Relaxed structures from a DFT study of β-Ga2O3 (C2/m) with Zr on 4.17% of the Ga sites (1.6×10²¹ cm⁻³); periodic array of neutral dopants, site beside 6 O, at the undoped r2SCAN lattice

They can include metastable forms, forms that only their symmetry keeps from distorting, and reference structures, such as a clean host or a free molecule. Many lattices were held, and may come from another functional.

A doped cell (23 Ga, 36 O and 1 Zr atoms), relaxed in r2SCAN on the undoped crystal's lattice:
60
Lattice="4.7396 4.5596 5.6432 -4.7396 4.5596 -5.6432 -7.5168 4.5596 5.6385" pbc="T T T"
Ga -3.987 4.499 -3.957
O -3.538 4.572 -2.179
Ga -6.841 7.599 -1.634
O -5.797 6.096 -1.373
Ga -3.918 6.053 -0.944
O -2.008 3.04 -0.328
O -2.021 6.063 -0.315
O -8.178 7.599 -0.349
O -10.235 9.126 0.318
O -4.09 4.547 0.374
O -4.099 7.599 0.403
Ga -8.368 6.073 1.028
Ga -8.368 9.126 1.028
Ga -2.211 1.51 1.061
Ga -2.211 4.57 1.061
Ga -2.208 7.599 1.083
O -0.27 1.467 1.399
O -0.27 4.612 1.399
O -6.468 6.063 1.382
O -0.298 7.599 1.388
O -6.468 9.135 1.382
Ga -5.482 7.599 1.641
Zr 0.838 3.04 1.714
Ga -5.437 4.563 1.661
Ga 0.753 6.14 1.686
O -2.485 3.04 2.212
O -2.554 6.071 2.224
O -8.753 7.599 2.186
O -2.554 9.128 2.224
O -8.814 10.681 2.174
O -4.92 4.539 3.415
O -4.93 7.599 3.379
O -4.92 10.66 3.415
O 1.201 6.067 3.465
O 1.273 3.04 3.603
Ga -8.231 7.599 3.949
Ga -2.052 6.072 3.985
Ga -2.052 9.127 3.985
Ga -8.254 10.639 3.951
O -7.222 6.074 4.231
O -7.222 9.125 4.231
O -7.241 12.159 4.222
O -1.057 4.543 4.27
O -1.063 7.599 4.277
Ga -5.283 6.067 4.506
Ga -5.283 9.131 4.506
Ga 0.842 7.599 4.606
Ga -5.332 12.159 4.582
Ga 0.822 4.586 4.699
O 2.718 4.576 5.328
O -3.404 6.065 5.272
O -3.404 9.133 5.272
O -5.4 7.599 5.846
O 0.649 6.092 6.018
O -5.496 10.632 5.961
Ga -3.535 7.599 6.616
O -1.687 7.599 7.023
Ga -0.697 6.076 7.305
O -4.074 9.078 7.817
Ga -3.515 9.12 9.594

A doped cell (23 Ga, 36 O and 1 Zr atoms), relaxed in r2SCAN on the undoped crystal's lattice:
60
Lattice="4.7396 4.5596 5.6432 -4.7396 4.5596 -5.6432 -7.5168 4.5596 5.6385" pbc="T T T"
Ga -4.038 4.551 -3.979
O -3.563 4.559 -2.211
Ga -6.833 7.598 -1.683
O -5.831 6.084 -1.388
Ga -3.925 6.086 -1.064
O -2.035 3.039 -0.355
O -8.152 7.6 -0.353
O -2.053 6.086 -0.33
O -4.082 4.564 0.322
O -4.106 7.599 0.335
O -10.219 9.119 0.344
Ga -2.221 1.517 1.041
Ga -2.221 4.559 1.042
Ga -8.319 6.137 1.029
Ga -8.32 9.063 1.028
Ga -2.234 7.598 1.065
O -0.31 7.598 1.346
O -0.325 1.498 1.375
O -0.325 4.58 1.375
O -6.418 6.071 1.395
O -6.419 9.131 1.395
Ga 0.619 3.039 1.663
Ga -5.333 4.602 1.676
Ga 0.702 6.087 1.664
Ga -5.415 7.601 1.668
O -2.596 3.038 2.195
O -2.615 6.075 2.206
O -8.702 7.6 2.207
O -2.614 9.122 2.206
O -8.718 10.528 2.286
O 1.202 3.04 3.41
O 1.177 6.079 3.432
O -4.922 4.558 3.452
O -4.934 7.6 3.451
O -4.921 10.643 3.452
Ga -2.085 6.07 3.959
Ga -8.227 7.6 3.977
Ga -2.084 9.126 3.959
Ga -8.213 10.606 4.074
O -7.223 12.16 4.172
O -1.092 4.553 4.254
O -7.205 6.097 4.279
O -1.103 7.598 4.268
O -7.204 9.103 4.279
Ga 0.813 4.553 4.579
Ga -5.314 6.071 4.578
Ga 0.817 7.599 4.58
Ga -5.312 9.13 4.578
Ga -5.313 12.16 4.592
O 2.686 4.552 5.313
O -3.415 6.052 5.288
O -3.414 9.148 5.288
O 0.657 6.074 5.965
O -5.538 7.6 5.997
O -5.479 10.642 5.987
Zr -3.58 7.599 6.823
O -1.564 7.6 7.041
Ga -0.593 6.039 7.319
O -3.977 9.231 7.929
Ga -3.474 9.153 9.716
